Relaxed structures: YTaIr2Sb2

Films of YTaIr2Sb2 were cut with (010), (100) or (110) faces. Each has the bulk's composition, and bare surfaces. Indices refer to the conventional cell of the ordered crystal (Pmn21). On the cubic axes of the simpler crystal in which Y and Ta aren't told apart, (010) is of the type {110}, (100) is of the type {110} and (110) is of the type {310}. The in-plane lattice was held at the bulk's, and all atoms relaxed.

The (010) surface of YTaIr2Sb2 (Pmn21), 9.0 Å film, relaxed in r2SCAN:
12
Lattice="6.3542 0 0 0 4.4898 0 0 0 19.7331" pbc="T T F"
Y 6.329 0 6.446
Sb 3.191 0 6.458
Ir 1.687 2.245 6.837
Sb 6.217 2.245 8.724
Ta 3.123 2.245 8.787
Ir 4.649 0 8.881
Ta 6.301 0 10.946
Ir 1.472 2.245 10.852
Sb 3.04 0 11.009
Ir 4.864 0 12.896
Sb 0.014 2.245 13.275
Y 3.152 2.245 13.287

The (010) surface of YTaIr2Sb2 (Pmn21), 9.0 Å film, relaxed in PBEsol:
12
Lattice="6.3146 0 0 0 4.4658 0 0 0 19.7331" pbc="T T F"
Sb 3.177 0 6.459
Y 6.285 0 6.467
Ir 1.671 2.233 6.842
Sb 6.178 2.233 8.735
Ta 3.106 2.233 8.794
Ir 4.623 0 8.874
Ta 6.263 0 10.939
Ir 1.466 2.233 10.859
Sb 3.021 0 10.998
Ir 4.829 0 12.891
Sb 0.02 2.233 13.274
Y 3.127 2.233 13.266

The (100) surface of YTaIr2Sb2 (Pmn21), 11.2 Å film, relaxed in r2SCAN:
30
Lattice="9.0393 0 0 0 6.3542 0 0 0 21.9318" pbc="T T F"
Sb 7.863 0.047 6.338
Sb 3.422 6.044 6.304
Y 7.894 3.203 6.359
Ir 1.366 1.702 6.589
Ta 3.433 3.058 6.721
Ir 5.48 1.465 6.755
Y 1.153 0.052 8.65
Sb 1.077 3.266 8.705
Ir 7.72 4.85 8.684
Ta 5.586 6.275 8.727
Sb 5.724 3.109 8.765
Ir 3.507 4.561 8.781
Sb 7.898 0.04 10.966
Ir 5.526 1.453 10.966
Ir 1.337 1.74 10.966
Ta 3.444 3.086 10.966
Y 7.921 3.204 10.966
Sb 3.368 6.256 10.966
Sb 5.724 3.109 13.167
Sb 1.077 3.266 13.227
Ir 3.507 4.561 13.151
Ir 7.72 4.85 13.248
Ta 5.586 6.275 13.205
Y 1.153 0.052 13.282
Ir 5.48 1.465 15.177
Ta 3.433 3.058 15.211
Ir 1.366 1.702 15.343
Sb 7.863 0.047 15.594
Y 7.894 3.203 15.573
Sb 3.422 6.044 15.628

The (100) surface of YTaIr2Sb2 (Pmn21), 11.2 Å film, relaxed in PBEsol:
30
Lattice="8.9662 0 0 0 6.3146 0 0 0 21.9318" pbc="T T F"
Sb 3.389 6.03 6.333
Sb 7.81 0.087 6.423
Y 7.818 3.193 6.363
Ir 1.329 1.674 6.606
Ta 3.401 3.044 6.72
Ir 5.437 1.465 6.77
Y 1.159 0.04 8.67
Sb 1.063 3.235 8.716
Ir 7.679 4.809 8.686
Ta 5.542 6.228 8.74
Sb 5.679 3.084 8.782
Ir 3.475 4.532 8.782
Sb 7.849 0.032 10.966
Ir 5.489 1.439 10.966
Ir 1.312 1.714 10.966
Ta 3.415 3.064 10.966
Y 7.856 3.176 10.966
Sb 3.343 6.206 10.966
Sb 5.679 3.084 13.15
Ir 3.475 4.532 13.149
Sb 1.063 3.235 13.216
Ir 7.679 4.809 13.246
Ta 5.542 6.228 13.192
Y 1.159 0.04 13.261
Ir 5.437 1.465 15.161
Ta 3.401 3.044 15.212
Ir 1.329 1.674 15.326
Sb 7.81 0.087 15.509
Y 7.818 3.193 15.569
Sb 3.389 6.03 15.598

The (110) surface of YTaIr2Sb2 (Pmn21), 12.0 Å film, relaxed in r2SCAN:
36
Lattice="6.3542 0 0 0 10.0929 0 0 0 24.0101" pbc="T T F"
Y 3.145 2.045 6.419
Sb 6.324 2.241 6.36
Ir 4.643 6.859 6.886
Sb 2.854 5.022 7.407
Ir 1.875 9.85 7.627
Ta 6.198 5.062 7.654
Sb 6.332 8.128 8.395
Ir 4.749 3.186 8.459
Ta 3.152 7.961 8.625
Y 0.069 0.991 9.348
Sb 3.283 0.99 9.471
Ir 1.388 6.171 9.549
Sb 6.352 4.009 10.523
Y 3.15 4.061 10.512
Ir 4.642 8.947 10.558
Ir 1.72 1.792 11.542
Ta 6.279 7.103 11.507
Sb 3.085 7.031 11.58
Sb 6.263 10.084 12.43
Ir 4.897 5.23 12.468
Ta 3.102 10.012 12.504
Sb 3.175 3.013 13.487
Y 6.327 2.961 13.498
Ir 1.465 8.168 13.452
Ir 4.565 0.85 14.462
Sb 0.106 6.031 14.539
Y 3.246 6.031 14.662
Ta 6.329 9.153 15.386
Ir 1.572 3.835 15.551
Sb 3.155 8.987 15.615
Ta 3.02 1.96 16.356
Ir 5.052 7.265 16.383
Sb 6.031 1.999 16.604
Ir 1.466 0.163 17.124
Y 6.322 4.976 17.591
Sb 3.146 4.78 17.65

The (110) surface of YTaIr2Sb2 (Pmn21), 12.0 Å film, relaxed in PBEsol:
36
Lattice="6.3146 0 0 0 10.0168 0 0 0 24.0101" pbc="T T F"
Y 3.169 1.994 6.435
Sb 0.036 2.138 6.456
Ir 4.608 6.801 6.902
Sb 2.845 4.955 7.426
Ir 1.826 9.81 7.638
Ta 6.173 5.016 7.671
Sb 6.282 8.073 8.414
Ir 4.715 3.138 8.466
Ta 3.121 7.906 8.626
Y 0.051 0.968 9.402
Sb 3.244 0.985 9.488
Ir 1.378 6.115 9.545
Sb 0 3.964 10.529
Y 3.129 4.027 10.512
Ir 4.61 8.884 10.561
Ta 6.238 7.047 11.503
Ir 1.699 1.796 11.552
Sb 3.055 6.977 11.567
Sb 6.213 10.008 12.443
Ir 4.856 5.173 12.458
Ta 3.081 9.938 12.507
Ir 1.452 8.102 13.449
Y 6.286 2.942 13.498
Sb 3.158 3.005 13.482
Ir 4.535 0.854 14.465
Sb 0.087 5.983 14.522
Y 3.209 6 14.608
Ta 6.278 9.079 15.384
Ir 1.557 3.831 15.544
Sb 3.125 8.913 15.596
Ta 3.015 1.953 16.339
Ir 4.983 7.176 16.372
Sb 6.002 2.013 16.584
Ir 1.451 0.168 17.108
Sb 3.193 4.831 17.554
Y 0.012 4.974 17.576
